Relaxed structures: NbCu

Films of NbCu with (10-10) faces were cut to different thicknesses. Each has the bulk's composition, and bare surfaces. The in-plane lattice was held at the bulk's, and all atoms relaxed.

The (10-10) surface of NbCu (P63/mmc), 3.4 Å film, relaxed in PBEsol (Quantum ESPRESSO):
4
Lattice="3.9757 0 0 0 4.6621 0 0 0 15.295" pbc="T T F"
Nb 0 1.166 6.782
Cu 1.988 0 7.648
Cu 1.988 2.331 7.648
Nb 0 3.497 8.513

The (10-10) surface of NbCu (P63/mmc), 6.9 Å film, relaxed in PBEsol (Quantum ESPRESSO):
8
Lattice="3.9757 0 0 0 4.6621 0 0 0 18.7376" pbc="T T F"
Cu 1.988 2.383 7.084
Cu 1.988 4.61 7.084
Nb 0 1.166 7.867
Nb 0 3.497 8.833
Nb 1.988 1.166 9.904
Nb 1.988 3.497 10.87
Cu 0 0.052 11.653
Cu 0 2.279 11.653

The (10-10) surface of NbCu (P63/mmc), 10.3 Å film, relaxed in PBEsol (Quantum ESPRESSO):
12
Lattice="3.9757 0 0 0 4.6621 0 0 0 22.1801" pbc="T T F"
Cu 1.988 2.386 7.165
Cu 1.988 4.607 7.165
Nb 0 1.166 7.948
Nb 0 3.497 8.767
Nb 1.988 1.166 9.902
Cu 0 0 11.09
Cu 0 2.331 11.09
Nb 1.988 3.497 12.278
Nb 0 1.166 13.414
Nb 0 3.497 14.232
Cu 1.988 0.055 15.015
Cu 1.988 2.276 15.015

The (10-10) surface of NbCu (P63/mmc), 13.8 Å film, relaxed in PBEsol (Quantum ESPRESSO):
16
Lattice="3.9757 0 0 0 4.6621 0 0 0 25.6227" pbc="T T F"
Cu 1.988 2.384 7.172
Cu 1.988 4.609 7.172
Nb 0 1.166 7.968
Nb 0 3.497 8.768
Nb 1.988 1.166 9.929
Cu 0 2.332 11.108
Cu 0 4.661 11.108
Nb 1.988 3.497 12.235
Nb 0 1.166 13.388
Cu 1.988 0.001 14.515
Cu 1.988 2.33 14.515
Nb 0 3.497 15.693
Nb 1.988 1.166 16.855
Nb 1.988 3.497 17.654
Cu 0 0.053 18.451
Cu 0 2.278 18.451
